Crystal record: Au4In4Sn3Bi (Pm)

Au4In4Sn3Bi was modelled from AuInBi (C2/m) by replacing 75% of the Bi by Sn in an ordered pattern.

The DFT code relaxed the cell in r2SCAN, with the DFT code's soft PAW datasets, plane waves to 500 eV, Gaussian smearing of 0.1 eV. A copy was also relaxed with the hybrid HSEsol and PBEsol.

Computing times, on virtual CPUs of a shared AMD EPYC server
Method | k-points | One run
r2SCAN | 11×6×6 | 2.6 min on 4 CPUs
PBEsol | 11×6×6 | 3.1 min on 2 CPUs
HSEsol | 10×6×6 | 2.2 min on 16 CPUs
One run is the wall time to compute the 12-atom cell from scratch, at fixed geometry with those k-points, plus any analysis of its bands, orbitals and charges, which differs between methods.

HSEsol tends to make a metal's bands too wide and its moments too large, so a GGA is often nearer to measurement. HSEsol is HSE06's screened hybrid on PBEsol in place of PBE. The density of states is a broadened average over interpolated bands, and can be 20% or more from the value at the Fermi level itself. The k-mesh alone changes the proportions of a cell here by 1.6%, so axial ratios and single lattice constants are uncertain by about that much.

Property | r2SCAN | HSEsol | PBEsol
Formation energy (eV/atom) | −0.138 | n/a | −0.148
Volume per atom (Å³) | 25.12 | 24.27 | 24.48
Bulk modulus (GPa) | 56 | n/a | 62
Density of states within 0.4 eV of E_F (states/eV per atom) | 0.41 | 0.37 | 0.43
Shear modulus (GPa) | 11 | n/a | 12
Debye temperature from elasticity (K) | 122 | n/a | 126

It has no band gap in r2SCAN. It has none in HSEsol either.

At 0 K, PBEsol finds no imaginary vibration at the zone centre.

The crystal is monoclinic (Pm). Its primitive cell in extended XYZ format, in Å:
12
Lattice="-3.8523 2.2245 0.0699 3.9022 6.7598 -0.0685 -1.4595 -2.2553 -8.6563" pbc="T T T"
In 2.552 4.528 -3.439
In -1.323 2.262 -3.338
In -0.125 -0.05 -5.297
In -0.071 4.495 -5.355
Au 2.481 4.498 -6.421
Au -1.398 2.222 -6.211
Au -0.029 0.026 -2.417
Au -0.021 4.49 -2.427
Sn -2.674 0.056 -7.527
Sn 1.123 2.182 -7.522
Sn 1.281 2.254 -1.131
Bi 1.302 6.737 -1.056